Relaxed structures: TiIrO4

One point defect at a time was put into TiIrO4: O vacancy (next to 2 Ir and 1 Ti); Ir vacancy. The perfect cell has 48 atoms. Its lattice was held, and the atoms relaxed.

TiIrO4 (Pmn21), relaxed in PBEsol:
{"group": "Pmn2_1", "cell": {"a": 3.057, "b": 9.103, "c": 4.519}, "sites": [["Ir", "2a", 0, 0.3773, 0.999], ["O", "2a", 0, 0.0317, 0.304], ["O", "2a", 0, 0.2217, 0.6971], ["O", "2a", 0, 0.5279, 0.3044], ["O", "2a", 0, 0.7204, 0.6972], ["Ti", "2a", 0, 0.8764, 0.9982]]}

TiIrO4 (Pmn21), relaxed in r2SCAN+D3(BJ)-ATM:
{"group": "Pmn2_1", "cell": {"a": 3.063, "b": 9.113, "c": 4.522}, "sites": [["Ir", "2a", 0, 0.3772, 0.9993], ["O", "2a", 0, 0.0314, 0.3029], ["O", "2a", 0, 0.221, 0.6966], ["O", "2a", 0, 0.5279, 0.3041], ["O", "2a", 0, 0.7207, 0.6984], ["Ti", "2a", 0, 0.8763, 0.9986]]}

A neutral O vacancy (next to 2 Ir and 1 Ti) in TiIrO4 (Pmn21), 48-atom cell, relaxed in r2SCAN:
47
Lattice="-6.131 0 -4.5307 6.131 0 -4.5307 0 -9.1264 0" pbc="T T T"
O 0.028 -7.1 -7.669
O -0.009 -2.543 -7.708
Ti 1.533 -8.143 -6.907
Ti -1.53 -7.94 -6.774
Ir -1.519 -3.469 -6.804
Ir 1.533 -3.426 -6.814
O -3.047 -8.836 -5.901
O 0.028 -8.822 -5.888
O 3.037 -8.822 -5.888
O -3.048 -4.313 -5.903
O 0.044 -4.33 -5.928
O 3.022 -4.33 -5.928
O -4.598 -6.581 -5.417
O -1.474 -6.571 -5.423
O 4.539 -6.571 -5.423
O -4.598 -2.002 -5.409
O -1.515 -2.022 -5.426
O 1.533 -2.017 -5.418
O 4.581 -2.022 -5.426
Ti -2.992 -1.17 -4.577
Ti 6.058 -1.17 -4.577
Ir -3.05 -5.687 -4.527
Ir 0.123 -5.68 -4.533
Ir 2.942 -5.68 -4.533
Ir 6.116 -5.687 -4.527
Ti 0.015 -1.108 -4.494
Ti 3.05 -1.108 -4.494
O -4.598 -4.806 -3.665
O -1.559 -4.829 -3.634
O 1.533 -4.798 -3.611
O 4.625 -4.829 -3.634
O -4.598 -0.287 -3.646
O -1.536 -0.275 -3.643
O 1.533 -0.301 -3.615
O 4.602 -0.275 -3.643
O 0.033 -7.101 -3.152
O 3.033 -7.101 -3.152
O -3.057 -2.543 -3.177
O -0.009 -2.546 -3.15
O 3.075 -2.546 -3.15
O -3.094 -7.1 -3.138
Ir -1.547 -3.469 -2.273
Ti 1.533 -7.987 -2.225
Ti -1.535 -7.94 -2.244
Ir 1.533 -3.426 -2.236
O -0.018 -8.836 -1.37
O -0.017 -4.313 -1.372

A neutral O vacancy (next to 2 Ir and 1 Ti) in TiIrO4 (Pmn21), 48-atom cell, relaxed in PBEsol:
47
Lattice="-6.1135 0 -4.519 6.1135 0 -4.519 0 -9.1025 0" pbc="T T T"
O 0.027 -7.076 -7.652
O -0.008 -2.541 -7.686
Ti 1.528 -8.115 -6.876
Ti -1.531 -7.922 -6.763
Ir -1.515 -3.459 -6.784
Ir 1.528 -3.419 -6.797
O -3.04 -8.81 -5.888
O 0.025 -8.793 -5.873
O 3.032 -8.793 -5.873
O -3.041 -4.3 -5.888
O 0.042 -4.32 -5.914
O 3.015 -4.32 -5.914
O -4.585 -6.56 -5.4
O -1.471 -6.549 -5.403
O 4.528 -6.549 -5.403
O -4.585 -2.001 -5.397
O -1.51 -2.022 -5.415
O 1.528 -2.016 -5.41
O 4.567 -2.022 -5.415
Ti -2.988 -1.165 -4.559
Ti 6.045 -1.165 -4.559
Ir -3.042 -5.674 -4.515
Ir 0.117 -5.665 -4.52
Ir 2.939 -5.665 -4.52
Ir 6.099 -5.674 -4.515
Ti 0.014 -1.105 -4.485
Ti 3.042 -1.105 -4.485
O -4.585 -4.797 -3.657
O -1.552 -4.817 -3.626
O 1.528 -4.786 -3.603
O 4.608 -4.817 -3.626
O -4.585 -0.288 -3.636
O -1.534 -0.277 -3.634
O 1.528 -0.302 -3.609
O 4.591 -0.277 -3.634
O -3.049 -2.541 -3.167
O -3.084 -7.076 -3.133
O 0.031 -7.078 -3.149
O 3.026 -7.078 -3.149
O -0.009 -2.541 -3.137
O 3.066 -2.541 -3.137
Ir -1.542 -3.459 -2.265
Ti 1.528 -7.972 -2.217
Ti -1.526 -7.922 -2.244
Ir 1.528 -3.419 -2.23
O -0.017 -8.81 -1.369
O -0.016 -4.3 -1.369

A neutral O vacancy (next to 2 Ir and 1 Ti) in TiIrO4 (Pmn21), 48-atom cell, relaxed in r2SCAN+D3(BJ)-ATM:
47
Lattice="-6.1254 0 -4.5217 6.1254 0 -4.5217 0 -9.1127 0" pbc="T T T"
O 0.029 -7.089 -7.653
O -0.009 -2.539 -7.694
Ti 1.531 -8.126 -6.888
Ti -1.53 -7.931 -6.762
Ir -1.518 -3.463 -6.79
Ir 1.531 -3.42 -6.802
O -3.045 -8.822 -5.886
O 0.028 -8.807 -5.873
O 3.035 -8.807 -5.873
O -3.045 -4.306 -5.891
O 0.044 -4.324 -5.917
O 3.019 -4.324 -5.917
O -4.594 -6.57 -5.408
O -1.472 -6.562 -5.414
O 4.535 -6.562 -5.414
O -4.594 -1.997 -5.399
O -1.513 -2.018 -5.416
O 1.531 -2.013 -5.408
O 4.576 -2.018 -5.416
Ti -2.991 -1.167 -4.566
Ti 6.054 -1.167 -4.566
Ir -3.047 -5.68 -4.519
Ir 0.124 -5.674 -4.527
Ir 2.939 -5.674 -4.527
Ir 6.11 -5.68 -4.519
Ti 0.015 -1.107 -4.486
Ti 3.048 -1.107 -4.486
O -4.594 -4.799 -3.659
O -1.556 -4.823 -3.628
O 1.531 -4.792 -3.604
O 4.619 -4.823 -3.628
O -4.594 -0.286 -3.636
O -1.536 -0.274 -3.633
O 1.531 -0.301 -3.605
O 4.599 -0.274 -3.633
O -3.054 -2.539 -3.172
O -3.091 -7.089 -3.131
O 0.033 -7.093 -3.147
O 3.03 -7.093 -3.147
O -0.009 -2.542 -3.145
O 3.072 -2.542 -3.145
Ir -1.545 -3.463 -2.269
Ti 1.531 -7.976 -2.223
Ti -1.533 -7.931 -2.241
Ir 1.531 -3.421 -2.232
O -0.018 -8.822 -1.365
O -0.017 -4.306 -1.37

A neutral Ir vacancy in TiIrO4 (Pmn21), 48-atom cell, relaxed in r2SCAN:
47
Lattice="-6.131 0 -4.5307 6.131 0 -4.5307 0 -9.1264 0" pbc="T T T"
O 0 -2.589 -7.675
O 0 -7.15 -7.609
Ti -1.467 -7.952 -6.891
Ti 1.467 -7.952 -6.891
Ir -1.542 -3.477 -6.817
Ir 1.542 -3.477 -6.817
O -3.05 -8.894 -5.912
O 0 -8.878 -5.877
O 3.05 -8.894 -5.912
O -3.089 -4.297 -5.896
O 0 -4.324 -5.918
O 3.089 -4.297 -5.896
O -4.464 -6.629 -5.491
O 4.464 -6.629 -5.491
O -1.565 -6.541 -5.403
O 1.565 -6.541 -5.403
O -4.617 -2.053 -5.422
O -1.529 -2.073 -5.421
O 1.529 -2.073 -5.421
O 4.617 -2.053 -5.422
Ti -3.009 -1.067 -4.568
Ti 3.009 -1.067 -4.568
Ir -3.116 -5.667 -4.503
Ir 0 -5.68 -4.512
Ir 3.116 -5.667 -4.503
Ti 0 -1.049 -4.519
O -1.54 -0.319 -3.65
O 1.54 -0.319 -3.65
O -4.531 -4.779 -3.609
O -1.552 -4.809 -3.63
O 1.552 -4.809 -3.63
O 4.531 -4.779 -3.609
O -4.607 -0.3 -3.648
O 4.607 -0.3 -3.648
O -3.101 -7.118 -3.186
O 0 -7.11 -3.17
O 3.101 -7.118 -3.186
O 0 -2.559 -3.152
O -3.076 -2.561 -3.131
O 3.076 -2.561 -3.131
Ir -1.501 -3.438 -2.251
Ir 1.501 -3.438 -2.251
Ti -1.53 -7.902 -2.152
Ti 1.53 -7.902 -2.152
O 0 -8.874 -1.37
O 0 -4.285 -1.429
Ti 0 -1.102 -0.025

A neutral Ir vacancy in TiIrO4 (Pmn21), 48-atom cell, relaxed in PBEsol:
47
Lattice="-6.1135 0 -4.519 6.1135 0 -4.519 0 -9.1025 0" pbc="T T T"
O 0 -7.127 -7.598
O 0 -2.58 -7.649
Ti -1.463 -7.929 -6.873
Ti 1.463 -7.929 -6.873
Ir -1.537 -3.465 -6.794
Ir 1.537 -3.465 -6.794
O -3.038 -8.868 -5.9
O 0 -8.85 -5.861
O 3.038 -8.868 -5.9
O -3.081 -4.281 -5.881
O 0 -4.31 -5.897
O 3.081 -4.281 -5.881
O -4.437 -6.614 -5.484
O 4.437 -6.614 -5.484
O -1.558 -6.521 -5.389
O 1.558 -6.521 -5.389
O -1.524 -2.066 -5.404
O 1.524 -2.066 -5.404
O -4.604 -2.049 -5.406
O 4.604 -2.049 -5.406
Ti -3.005 -1.065 -4.555
Ti 3.005 -1.065 -4.555
Ir -3.108 -5.653 -4.495
Ir 0 -5.665 -4.499
Ir 3.108 -5.653 -4.495
Ti 0 -1.043 -4.504
O -4.519 -4.768 -3.596
O -1.549 -4.799 -3.623
O 1.549 -4.799 -3.623
O 4.519 -4.768 -3.596
O -4.593 -0.302 -3.638
O -1.537 -0.32 -3.636
O 1.537 -0.32 -3.636
O 4.593 -0.302 -3.638
O -3.093 -7.1 -3.183
O 0 -7.093 -3.168
O 3.093 -7.1 -3.183
O -3.069 -2.552 -3.121
O 0 -2.553 -3.139
O 3.069 -2.552 -3.121
Ti -1.526 -7.894 -2.153
Ti 1.526 -7.894 -2.153
Ir -1.499 -3.429 -2.246
Ir 1.499 -3.429 -2.246
O 0 -8.848 -1.368
O 0 -4.277 -1.422
Ti 0 -1.101 -0.02

A neutral Ir vacancy in TiIrO4 (Pmn21), 48-atom cell, relaxed in r2SCAN+D3(BJ)-ATM:
47
Lattice="-6.1254 0 -4.5217 6.1254 0 -4.5217 0 -9.1127 0" pbc="T T T"
O 0 -2.585 -7.661
O 0 -7.135 -7.599
Ti -1.465 -7.937 -6.877
Ti 1.465 -7.937 -6.877
Ir -1.54 -3.472 -6.804
Ir 1.54 -3.472 -6.804
O -3.047 -8.878 -5.899
O 0 -8.861 -5.865
O 3.047 -8.878 -5.899
O -3.086 -4.291 -5.885
O 0 -4.317 -5.906
O 3.086 -4.291 -5.885
O -4.464 -6.617 -5.48
O 4.464 -6.617 -5.48
O -1.563 -6.531 -5.394
O 1.563 -6.531 -5.394
O -1.527 -2.068 -5.41
O 1.527 -2.068 -5.41
O -4.612 -2.049 -5.411
O 4.612 -2.049 -5.411
Ti -3.006 -1.065 -4.558
Ti 3.006 -1.065 -4.558
Ir -3.115 -5.659 -4.494
Ir 0 -5.672 -4.504
Ir 3.115 -5.659 -4.494
Ti 0 -1.047 -4.509
O -4.532 -4.774 -3.604
O -1.551 -4.803 -3.623
O 1.551 -4.803 -3.623
O 4.532 -4.774 -3.604
O -4.602 -0.3 -3.638
O -1.538 -0.319 -3.639
O 1.538 -0.319 -3.639
O 4.602 -0.3 -3.638
O -3.097 -7.108 -3.181
O 0 -7.103 -3.167
O 3.097 -7.108 -3.181
O -3.073 -2.558 -3.127
O 0 -2.556 -3.146
O 3.073 -2.558 -3.127
Ir -1.5 -3.434 -2.246
Ir 1.5 -3.434 -2.246
Ti -1.528 -7.893 -2.148
Ti 1.528 -7.893 -2.148
O 0 -8.862 -1.367
O 0 -4.281 -1.422
Ti 0 -1.101 -0.022
